Crystal record: Tm2Co17B3 (R-3m)

The starting structure is that of Dy2Fe17C3 (R-3m), with Dy replaced by Tm, Fe replaced by Co, and C replaced by B.

Method
VASP relaxed the atoms and the lattice in PBE, with PBE PAW potentials (B, Co, Tm_3), a 520 eV cutoff, Gaussian smearing of 0.1 eV and 4×4×4 k-points along the computed cell's own vectors. The spins are collinear and spin–orbit coupling is left out, so no moment has an orbital part. An atom's moment is the part within a sphere round it, so the atoms' moments needn't add up to the cell's. In a test, such moments on V to Ni lay typically 0.2 to 0.4 μB from measured ordered moments.

Computing times, on virtual CPUs of a shared Intel Xeon server
Method | k-points | Work | Runs | Total CPU time
PBE (VASP) | 4×4×4 | 1 cell of 22 atoms, relaxed | 2 | 36 min
A total includes any relaxation, mostly from another method's geometry, and further runs for band edges, spin states, other properties or references, whose cells and meshes can differ.

The 4f electrons of Tm are frozen in the core, as in Tm³⁺, so no computed moment includes theirs. By Hund's rules the free ion has 7 μB, from spin and orbit together, and a crystal's field can lower that. The PBE formation energy is against the pure elements, each relaxed by the same method, and has no fitted corrections. In a test on known compounds, such values lay typically 0.05 eV per atom from measured enthalpies, and over 0.18 in one case of ten. It doesn't show whether the crystal is stable against other compounds.

Results
Property | Method and value
Net spin moment of the 22-atom cell, without the 4f electrons of Tm | PBE gives 21.16 μB
Formation energy | PBE gives −0.086 eV/atom
Volume | PBE gives 11.75 Å³ per atom

In PBE the state given has parallel spins, and no gap or one of under 0.1 eV. Its spins started with sizes of 2.5 μB on Co. The crystal was relaxed from a start with parallel spins. No other order was tried, so the true one is left open. The relaxation kept the symmetry of the atoms and their starting spins. Any distortions of under 0.02 Å were then averaged out.

Structure
The crystal is trigonal (R-3m). Its 22-atom cell in POSCAR format:
Tm2Co17B3
1.0
4.2756 2.4685 4.0835
-4.2756 2.4685 4.0835
0 -4.937 4.0835
B Co Tm
3 17 2
Direct
0.5 0 0.5
0.5 0.5 0
0 0.5 0.5
0 0.5 0
0 0 0.5
0.5 0 0
0.277 0 0.723
0.723 0.277 0
0 0.723 0.277
0.277 0.723 0
0 0.277 0.723
0.723 0 0.277
0.3419 0.8529 0.3419
0.3419 0.3419 0.8529
0.8529 0.3419 0.3419
0.6581 0.1471 0.6581
0.6581 0.6581 0.1471
0.1471 0.6581 0.6581
0.9039 0.9039 0.9039
0.0961 0.0961 0.0961
0.6552 0.6552 0.6552
0.3448 0.3448 0.3448

Spin moments in μB, without the 4f electrons of Tm, in the same order of atoms:
PBE: −0.09 −0.09 −0.09 1.68 1.68 1.68 1.20 1.20 1.20 1.20 1.20 1.20 1.13 1.13 1.13 1.13 1.13 1.13 1.66 1.66 −0.25 −0.25